Computed properties of CaPbO3 (C2/m)

CaPbO3 was derived from SrSnO3 (C2/m) by replacing Sn by Pb, then replacing Sr by Ca.

We optimised the atoms and lattice with plane-wave r2SCAN, keeping the symmetry. We then ran the hybrid HSE06 on the result. For comparison we relaxed it with PBEsol and the machine-learned potential MACE-MPA-0+D3(BJ).

Computing times, on virtual CPUs of a shared AMD EPYC server
Method | k-points | One run
r2SCAN | 7×7×4 | 61 s on 1 CPU
PBEsol | 7×7×4 | 46 s on 1 CPU
r2SCAN+rVV10 | 7×7×4 | 35 s on 1 CPU
HSE06 | 4×4×2 | 42 s on 1 CPU
DSH | 4×4×2 | 63 s on 1 CPU
MACE-MPA-0+D3(BJ) | n/a | under 1 s on 1 CPU
One run is the wall time to compute the 10-atom cell from scratch, at fixed geometry with those k-points, plus any analysis of its bands, orbitals and charges, which differs between methods. One run of DSH leaves out the run for its permittivity.

Spin-orbit coupling is left out of the properties listed below, though the crystal holds Pb.

The crystal is monoclinic (C2/m). Its primitive cell in extended XYZ format, in Å:
10
Lattice="6.2734 -1.8851 0.0897 6.2734 1.8851 0.0897 -0.6659 0 6.4518" pbc="T T T"
O 2.193 0 0.101
O 9.688 0 6.53
O 3.843 0 2.619
O 8.038 0 4.012
O 5.144 0 5.196
O 6.737 0 1.435
Ca 1.542 0 2.433
Ca 10.339 0 4.198
Pb 4.702 0 0.715
Pb 7.179 0 5.916

Ca has 6 O at 2.31 to 2.43 Å; Pb has 6 O at 2.09 to 2.58 Å.

Property | r2SCAN | HSE06 | PBEsol | MACE-MPA-0+D3(BJ)
Band gap (eV) | 1.24 | 2.07 | 0.86 | n/a
Formation energy (eV/atom) | −1.884 | n/a | −1.765 | −1.951
Volume per atom (Å³) | 15.28 | n/a | 15.19 | 15.38
Mean static permittivity | 12.4 | n/a | n/a | n/a
Bulk modulus (GPa) | n/a | n/a | 96 | 97
Harmonic-mean electron mass (m_e) | 0.323 | n/a | 0.298 | n/a

In r2SCAN the gap is indirect; the valence edge is mainly O p; the conduction edge is mainly O p and Pb s. The hybrid DSH in a DFT program disagrees on the band gap, giving 3.04 eV.

At 0 K, r2SCAN finds no imaginary vibration at the zone centre.